Relaxed structures: HfZr4TiN6

In HfZr4TiN6, one N atom in 12 (next to 2 Ti and 4 Zr) was replaced by B, C or O. All runs used one cell of 24 atoms, in which the atoms and the lattice relaxed.

HfZr4TiN6 (Pm), relaxed in r2SCAN:
{"group": "Pm", "cell": {"a": 5.548, "b": 3.2, "c": 7.829, "beta": 90.06}, "sites": [["Hf", "1b", 0.8311, 0.5, 0.1615], ["N", "1a", 0.3407, 0, 0.672], ["N", "1a", 0.6716, 0, 0.329], ["N", "1a", 0.9887, 0, 0.9994], ["N", "1b", 0.1616, 0.5, 0.331], ["N", "1b", 0.5111, 0.5, 0.9936], ["N", "1b", 0.8267, 0.5, 0.6755], ["Ti", "1a", 0.6651, 0, 0.8319], ["Zr", "1a", 0.3351, 0, 0.1645], ["Zr", "1a", 0.9992, 0, 0.5034], ["Zr", "1b", 0.168, 0.5, 0.8338], ["Zr", "1b", 0.5011, 0.5, 0.5045]]}

HfZr4TiN6 (Pm), relaxed in r2SCAN+D3(BJ):
{"group": "Pm", "cell": {"a": 5.529, "b": 3.189, "c": 7.801, "beta": 90.06}, "sites": [["Hf", "1b", 0.8312, 0.5, 0.1617], ["N", "1a", 0.341, 0, 0.6721], ["N", "1a", 0.6715, 0, 0.3291], ["N", "1a", 0.9885, 0, 0.9992], ["N", "1b", 0.1617, 0.5, 0.331], ["N", "1b", 0.5113, 0.5, 0.9933], ["N", "1b", 0.8264, 0.5, 0.6757], ["Ti", "1a", 0.6652, 0, 0.8319], ["Zr", "1a", 0.335, 0, 0.1642], ["Zr", "1a", 0.9992, 0, 0.5037], ["Zr", "1b", 0.168, 0.5, 0.8339], ["Zr", "1b", 0.501, 0.5, 0.5043]]}

HfZr4TiN6 (Pm), relaxed in HSE06:
{"group": "Pm", "cell": {"a": 5.522, "b": 3.185, "c": 7.793, "beta": 90.08}, "sites": [["Hf", "1a", 0.8312, 0, 0.1616], ["N", "1a", 0.1625, 0, 0.3314], ["N", "1a", 0.5106, 0, 0.9927], ["N", "1a", 0.8263, 0, 0.676], ["N", "1b", 0.341, 0.5, 0.6721], ["N", "1b", 0.6709, 0.5, 0.3299], ["N", "1b", 0.9892, 0.5, 0.9984], ["Ti", "1b", 0.6645, 0.5, 0.8316], ["Zr", "1a", 0.1681, 0, 0.8335], ["Zr", "1a", 0.5012, 0, 0.5047], ["Zr", "1b", 0.335, 0.5, 0.1645], ["Zr", "1b", 0.9995, 0.5, 0.5036]]}

B substituting for N (next to 2 Ti and 4 Zr) in HfZr4TiN6 (Pm), 1 in 12, relaxed in r2SCAN:
24
Lattice="0 -6.4381 0 5.5833 -3.219 -0.0045 -0.0064 3.219 7.8619" pbc="T T T"
N 0.048 -6.426 0.016
N 2.729 -4.829 -0.002
N 0.048 -3.231 0.016
Zr 3.708 -6.453 1.29
Hf 0.938 -4.829 1.281
Zr 3.708 -3.204 1.29
Hf 0.944 -1.61 1.254
N 4.674 -4.829 2.543
N 4.666 -8.048 2.588
N 1.841 -3.208 2.568
N 1.841 -0.011 2.568
Zr 2.801 -4.829 3.953
Zr 0.01 -3.223 3.955
Zr 2.781 -1.61 3.972
Zr 0.01 0.004 3.955
N 3.68 -3.217 5.28
N 0.968 -1.61 5.314
N 3.68 -0.002 5.28
B 0.968 1.61 5.318
Zr 4.646 -4.829 6.546
Ti 1.853 -3.242 6.53
Ti 1.853 0.023 6.53
Zr 4.624 -1.61 6.563
N 2.743 1.61 7.826

B substituting for N (next to 2 Ti and 4 Zr) in HfZr4TiN6 (Pm), 1 in 12, relaxed in PBEsol:
24
Lattice="0 -6.3906 0 5.5421 -3.1953 -0.0044 -0.0063 3.1953 7.8051" pbc="T T T"
N 0.049 -6.38 0.004
N 0.049 -3.206 0.004
Hf 0.936 -1.598 1.249
Zr 3.681 -6.403 1.276
Hf 0.928 -4.793 1.276
Zr 3.681 -3.183 1.276
N 4.637 -4.793 2.531
N 4.63 -7.988 2.578
N 1.829 -3.186 2.56
N 1.829 -0.009 2.56
Zr 2.789 -4.793 3.913
Zr 0.005 -3.189 3.923
Zr 2.76 -1.598 3.937
Zr 0.005 -0.007 3.923
N 3.651 -3.193 5.241
N 3.651 -0.003 5.241
N 0.964 -1.598 5.278
B 0.965 1.598 5.283
Zr 4.611 -4.793 6.5
Ti 1.847 -3.199 6.497
Zr 4.583 -1.598 6.523
Ti 1.847 0.004 6.497
N 2.699 -1.598 7.788
N 2.72 1.598 7.758

B substituting for N (next to 2 Ti and 4 Zr) in HfZr4TiN6 (Pm), 1 in 12, relaxed in r2SCAN+D3(BJ):
24
Lattice="0 -6.4146 0 5.563 -3.2073 -0.0042 -0.006 3.2073 7.8338" pbc="T T T"
N 0.049 -6.403 0.014
N 0.049 -3.219 0.014
Zr 3.695 -6.429 1.284
Hf 0.934 -4.811 1.278
Zr 3.695 -3.193 1.284
Hf 0.94 -1.604 1.251
N 4.657 -4.811 2.535
N 4.649 -8.018 2.581
N 1.835 -3.196 2.561
N 1.835 -0.011 2.561
Zr 2.791 -4.811 3.937
Zr 0.009 -3.21 3.942
Zr 0.009 0.003 3.942
Zr 2.771 -1.604 3.956
N 3.666 -3.205 5.262
N 0.966 -1.604 5.297
N 3.666 -0.002 5.262
B 0.965 1.604 5.3
Zr 4.63 -4.811 6.523
Ti 1.847 -3.228 6.509
Zr 4.608 -1.604 6.541
Ti 1.847 0.021 6.509
N 2.711 -1.604 7.828
N 2.732 1.604 7.795

B substituting for N (next to 2 Ti and 4 Zr) in HfZr4TiN6 (Pm), 1 in 12, relaxed in HSE06:
24
Lattice="0 -6.4085 0 5.5583 -3.2043 -0.0063 -0.0088 3.2043 7.8241" pbc="T T T"
N 0.046 -6.398 0.007
N 0.046 -3.215 0.007
Zr 3.691 -6.426 1.283
Hf 0.932 -4.806 1.277
Zr 3.691 -3.187 1.283
Hf 0.939 -1.602 1.251
N 4.647 -4.806 2.534
N 4.641 -8.011 2.579
N 1.836 -3.194 2.563
N 1.836 -0.01 2.563
Zr 2.789 -4.806 3.931
Zr 0.008 -3.207 3.936
Zr 2.769 -1.602 3.948
Zr 0.008 0.003 3.936
N 3.66 -3.202 5.254
N 0.966 -1.602 5.293
N 3.66 -0.002 5.254
B 0.965 1.602 5.296
Zr 4.622 -4.806 6.514
Ti 1.844 -3.229 6.498
Zr 4.6 -1.602 6.531
Ti 1.844 0.025 6.498
N 2.71 -1.602 7.813
N 2.729 1.602 7.778

C substituting for N (next to 2 Ti and 4 Zr) in HfZr4TiN6 (Pm), 1 in 12, relaxed in r2SCAN:
24
Lattice="0 -6.4184 0 5.5652 -3.2092 -0.0014 -0.002 3.2092 7.8391" pbc="T T T"
N 0.056 -6.416 0.006
N 0.056 -3.212 0.006
Zr 3.7 -6.431 1.289
Hf 0.94 -4.814 1.27
Zr 3.7 -3.196 1.289
Hf 0.941 -1.605 1.262
N 4.659 -8.023 2.592
N 1.835 -6.423 2.571
N 4.662 -4.814 2.569
N 1.835 -3.205 2.571
Zr 2.773 -4.814 3.954
Zr 0.018 -3.227 3.953
Zr 2.774 -1.605 3.957
Zr 0.018 0.018 3.953
N 3.671 -3.21 5.266
N 0.965 -1.605 5.297
N 3.671 0.001 5.266
C 0.963 1.605 5.297
Zr 4.635 -4.814 6.536
Ti 1.838 -3.261 6.503
Zr 4.633 -1.605 6.538
Ti 1.838 0.052 6.503
N 2.722 -1.605 7.817
N 2.728 1.605 7.794

C substituting for N (next to 2 Ti and 4 Zr) in HfZr4TiN6 (Pm), 1 in 12, relaxed in PBEsol:
24
Lattice="0 -6.3721 0 5.5244 -3.186 -0.0017 -0.0024 3.186 7.7831" pbc="T T T"
Zr 3.673 -6.381 1.275
Hf 0.931 -4.779 1.266
Zr 3.673 -3.177 1.275
Hf 0.932 -1.593 1.257
N 4.622 -7.965 2.579
N 4.624 -4.779 2.555
N 1.824 -3.182 2.561
N 1.824 -0.004 2.561
Zr 2.758 -4.779 3.918
Zr 0.014 -3.196 3.923
Zr 2.753 -1.593 3.923
Zr 0.014 0.01 3.923
N 3.64 -3.186 5.229
N 3.64 0 5.229
N 0.962 -1.593 5.263
C 0.959 1.593 5.262
Zr 4.601 -4.779 6.489
Ti 1.829 -3.225 6.465
Zr 4.595 -1.593 6.495
Ti 1.829 0.038 6.465
N 2.699 -1.593 7.748
N 2.707 1.593 7.73
N 0.054 -3.183 7.779
N 0.054 -0.003 7.779

C substituting for N (next to 2 Ti and 4 Zr) in HfZr4TiN6 (Pm), 1 in 12, relaxed in r2SCAN+D3(BJ):
24
Lattice="0 -6.3952 0 5.5453 -3.1976 -0.0014 -0.0019 3.1976 7.8117" pbc="T T T"
N 0.057 -6.392 0.004
N 0.057 -3.201 0.004
Zr 3.687 -6.407 1.282
Hf 0.936 -4.796 1.267
Zr 3.687 -3.186 1.282
Hf 0.937 -1.599 1.259
N 4.642 -7.994 2.583
N 1.828 -6.4 2.563
N 4.646 -4.796 2.561
N 1.828 -3.193 2.563
Zr 2.764 -4.796 3.938
Zr 0.017 -3.214 3.94
Zr 2.764 -1.599 3.941
Zr 0.017 0.016 3.94
N 3.657 -3.198 5.249
N 3.657 0.001 5.249
N 0.964 -1.599 5.28
C 0.96 1.599 5.28
Zr 4.619 -4.796 6.514
Ti 1.832 -3.246 6.482
Zr 4.616 -1.599 6.516
Ti 1.832 0.049 6.482
N 2.71 -1.599 7.786
N 2.717 1.599 7.765

C substituting for N (next to 2 Ti and 4 Zr) in HfZr4TiN6 (Pm), 1 in 12, relaxed in HSE06:
24
Lattice="0 -6.3881 0 5.5398 -3.1941 -0.002 -0.0028 3.1941 7.8016" pbc="T T T"
Zr 3.683 -6.403 1.282
Hf 0.934 -4.791 1.267
Zr 3.683 -3.18 1.282
Hf 0.936 -1.597 1.257
N 4.632 -7.985 2.583
N 1.831 -6.393 2.565
N 4.636 -4.791 2.561
N 1.831 -3.189 2.565
Zr 2.76 -4.791 3.934
Zr 0.018 -3.213 3.935
Zr 2.762 -1.597 3.935
Zr 0.018 0.019 3.935
N 3.651 -3.195 5.241
N 3.651 0.001 5.241
N 0.964 -1.597 5.276
C 0.96 1.597 5.276
Zr 4.613 -4.791 6.505
Ti 1.827 -3.25 6.468
Zr 4.612 -1.597 6.506
Ti 1.827 0.056 6.468
N 2.716 1.597 7.749
N 0.051 -3.191 7.799
N 2.711 -1.597 7.773
N 0.051 -0.003 7.799

O substituting for N (next to 2 Ti and 4 Zr) in HfZr4TiN6 (Pm), 1 in 12, relaxed in r2SCAN:
24
Lattice="0 -6.408 0 5.5495 -3.204 0.0097 0.0137 3.204 7.8353" pbc="T T T"
Zr 3.693 -6.395 1.294
Hf 0.933 -4.806 1.276
Zr 3.693 -3.217 1.294
Hf 0.939 -1.602 1.262
N 4.661 -8.01 2.601
N 4.661 -4.806 2.584
N 1.816 -3.205 2.589
N 1.816 0.001 2.589
Zr 5.525 -6.362 3.936
Zr 2.825 -4.806 3.919
Zr 5.525 -3.25 3.936
Zr 2.778 -1.602 3.956
N 3.651 -3.206 5.275
N 0.972 -1.602 5.294
N 3.651 0.002 5.275
O 0.965 1.602 5.276
Zr 4.618 -4.806 6.536
Ti 1.927 -3.075 6.57
Zr 4.581 -1.602 6.555
Ti 1.927 -0.129 6.57
N 0.089 -3.204 7.814
N 2.737 -1.602 7.821
N 0.089 0 7.814
N 2.712 1.602 7.775

O substituting for N (next to 2 Ti and 4 Zr) in HfZr4TiN6 (Pm), 1 in 12, relaxed in PBEsol:
24
Lattice="0 -6.3622 0 5.5083 -3.1811 0.0096 0.0135 3.1811 7.7787" pbc="T T T"
Zr 3.666 -6.356 1.281
Hf 0.925 -4.772 1.269
Zr 3.666 -3.187 1.281
Hf 0.931 -1.591 1.259
N 4.619 -7.953 2.586
N 4.616 -4.772 2.577
N 1.81 -3.182 2.574
N 1.81 0.001 2.574
Zr 5.49 -6.326 3.909
Zr 2.792 -4.772 3.894
Zr 5.49 -3.217 3.909
Zr 2.755 -1.591 3.925
N 3.624 -3.185 5.235
N 3.624 0.004 5.235
N 0.965 -1.591 5.256
O 0.967 1.591 5.252
Zr 4.588 -4.772 6.491
Ti 1.906 -3.064 6.522
Zr 4.556 -1.591 6.501
Ti 1.906 -0.117 6.522
N 2.691 1.591 7.707
N 0.086 -3.184 7.751
N 2.721 -1.591 7.753
N 0.086 0.003 7.751

O substituting for N (next to 2 Ti and 4 Zr) in HfZr4TiN6 (Pm), 1 in 12, relaxed in r2SCAN+D3(BJ):
24
Lattice="0 -6.3846 0 5.5292 -3.1923 0.0093 0.0131 3.1923 7.8068" pbc="T T T"
Zr 3.68 -6.374 1.287
Hf 0.929 -4.788 1.272
Zr 3.68 -3.203 1.287
Hf 0.935 -1.596 1.259
N 4.644 -7.981 2.592
N 4.643 -4.788 2.576
N 1.81 -3.193 2.58
N 1.81 0.001 2.58
Zr 5.506 -6.341 3.924
Zr 2.813 -4.788 3.905
Zr 5.506 -3.236 3.924
Zr 2.768 -1.596 3.939
N 3.636 -3.195 5.256
N 0.97 -1.596 5.275
N 3.636 0.002 5.256
O 0.967 1.596 5.264
Zr 4.602 -4.788 6.513
Ti 1.917 -3.069 6.545
Zr 4.566 -1.596 6.53
Ti 1.917 -0.123 6.545
N 2.7 1.596 7.743
N 0.089 -3.193 7.784
N 2.725 -1.596 7.789
N 0.089 0.001 7.784

O substituting for N (next to 2 Ti and 4 Zr) in HfZr4TiN6 (Pm), 1 in 12, relaxed in HSE06:
24
Lattice="0 -6.3803 0 5.5226 -3.1901 0.0116 0.0163 3.1901 7.8005" pbc="T T T"
Zr 3.674 -6.362 1.286
Hf 0.929 -4.785 1.274
Zr 3.674 -3.208 1.286
Hf 0.933 -1.595 1.262
N 4.633 -7.975 2.593
N 4.634 -4.785 2.58
N 1.813 -3.191 2.585
N 1.813 0.001 2.585
Zr 5.5 -6.333 3.923
Zr 2.812 -4.785 3.902
Zr 5.5 -3.238 3.923
Zr 2.766 -1.595 3.94
O 0.96 1.595 5.249
N 3.632 -3.194 5.253
N 0.969 -1.595 5.27
N 3.632 0.004 5.253
Zr 4.598 -4.785 6.506
Ti 1.923 -3.042 6.544
Zr 4.561 -1.595 6.524
Ti 1.923 -0.148 6.544
N 2.704 1.595 7.735
N 0.09 -3.19 7.77
N 2.735 -1.595 7.792
N 0.09 0 7.77
